Relaxed structures: LaNbO4

One point defect at a time was put into LaNbO4: Nb interstitial; Ar interstitial. The perfect cell has 24 atoms. Its lattice was held, and the atoms relaxed.

A neutral Nb interstitial in LaNbO4 (I41/a), 24-atom cell, spin-polarized, relaxed in r2SCAN (VASP):
25
Lattice="-2.7015 2.7015 -5.8034 2.7015 -2.7015 -5.8034 -5.4029 -5.4029 0" pbc="T T T"
Nb -2.701 -2.701 -11.325
O -3.866 -4.339 -9.854
O -1.537 -1.064 -9.854
La -5.366 -2.909 -8.711
La -0.037 -2.494 -8.711
O -1.761 -4.137 -7.822
O -3.642 -1.266 -7.822
O -3.544 -6.674 -7.708
O -1.859 1.271 -7.708
O -4.5 -4.201 -6.742
O -0.903 -1.202 -6.742
La -2.701 -2.701 -5.887
Nb 0 0 -5.667
O -1.448 -4.403 -4.806
O -3.955 -0.999 -4.806
O -4.238 -6.516 -4.672
O -1.165 1.113 -4.672
O -3.939 -3.776 -3.908
O -1.464 -1.627 -3.908
Nb -5.395 -2.801 -3.07
Nb -0.008 -2.602 -3.07
Nb -2.701 -2.701 -2.344
O -3.557 -4.066 -0.944
O -1.846 -1.337 -0.944
La 0 0 -0.084

A neutral Nb interstitial in LaNbO4 (I41/a), 24-atom cell, spin-polarized, relaxed in PBEsol (VASP):
25
Lattice="-2.684 2.684 -5.7429 2.684 -2.684 -5.7429 -5.3679 -5.3679 0" pbc="T T T"
Nb -2.684 -2.684 -11.2
O -3.841 -4.285 -9.772
O -1.527 -1.083 -9.772
La -5.333 -2.889 -8.612
La -0.034 -2.479 -8.612
O -1.733 -4.123 -7.732
O -3.635 -1.245 -7.732
O -3.529 -6.631 -7.609
O -1.839 1.263 -7.609
O -4.462 -4.177 -6.677
O -0.906 -1.19 -6.677
La -2.684 -2.684 -5.827
Nb 0 0 -5.595
O -1.432 -4.355 -4.738
O -3.935 -1.013 -4.738
O -4.216 -6.5 -4.602
O -1.152 1.132 -4.602
O -3.913 -3.766 -3.882
O -1.454 -1.602 -3.882
Nb -5.37 -2.789 -3.053
Nb 0.002 -2.579 -3.053
Nb -2.684 -2.684 -2.348
O -3.534 -4.032 -0.948
O -1.834 -1.336 -0.948
La 0 0 -0.084

A neutral Ar interstitial in LaNbO4 (I41/a), 24-atom cell, relaxed in r2SCAN (VASP):
25
Lattice="-2.7015 2.7015 -5.8034 2.7015 -2.7015 -5.8034 -5.4029 -5.4029 0" pbc="T T T"
Nb -2.701 -2.701 -11.375
O -4.111 -4.513 -9.695
O -1.292 -0.89 -9.695
Nb -2.782 -5.392 -8.767
Nb -2.621 -0.01 -8.767
La -5.429 -2.822 -8.65
La 0.026 -2.581 -8.65
O -3.536 -6.729 -7.748
O -1.985 -4.047 -7.702
O -3.418 -1.356 -7.702
O -1.867 1.326 -7.748
O -4.625 -4.139 -6.786
O -0.778 -1.264 -6.786
La -2.701 -2.701 -5.88
Nb 0 0 -5.608
O -3.862 -6.24 -4.862
O -1.541 0.837 -4.862
O -1.3 -4.432 -4.635
O -4.103 -0.971 -4.635
O -4.528 -3.818 -4.14
O -0.875 -1.585 -4.14
Ar -2.701 -2.701 -2.917
O -3.51 -4.013 -0.808
O -1.893 -1.39 -0.808
La 0 0 -0.023

A neutral Ar interstitial in LaNbO4 (I41/a), 24-atom cell, relaxed in PBEsol (VASP):
25
Lattice="-2.684 2.684 -5.7429 2.684 -2.684 -5.7429 -5.3679 -5.3679 0" pbc="T T T"
Nb -2.684 -2.684 -11.241
O -4.069 -4.45 -9.619
O -1.299 -0.918 -9.619
Nb -2.758 -5.35 -8.683
Nb -2.61 -0.018 -8.683
La -5.395 -2.793 -8.556
La 0.027 -2.575 -8.556
O -3.52 -6.678 -7.661
O -1.848 1.31 -7.661
O -1.959 -4.017 -7.612
O -3.409 -1.351 -7.612
O -4.578 -4.113 -6.729
O -0.79 -1.255 -6.729
La -2.684 -2.684 -5.81
Nb 0 0 -5.546
O -3.842 -6.224 -4.795
O -1.526 0.856 -4.795
O -1.295 -4.378 -4.573
O -4.073 -0.99 -4.573
O -4.483 -3.814 -4.103
O -0.885 -1.554 -4.103
Ar -2.684 -2.684 -2.891
O -3.493 -3.982 -0.807
O -1.875 -1.386 -0.807
La 0 0 -0.025
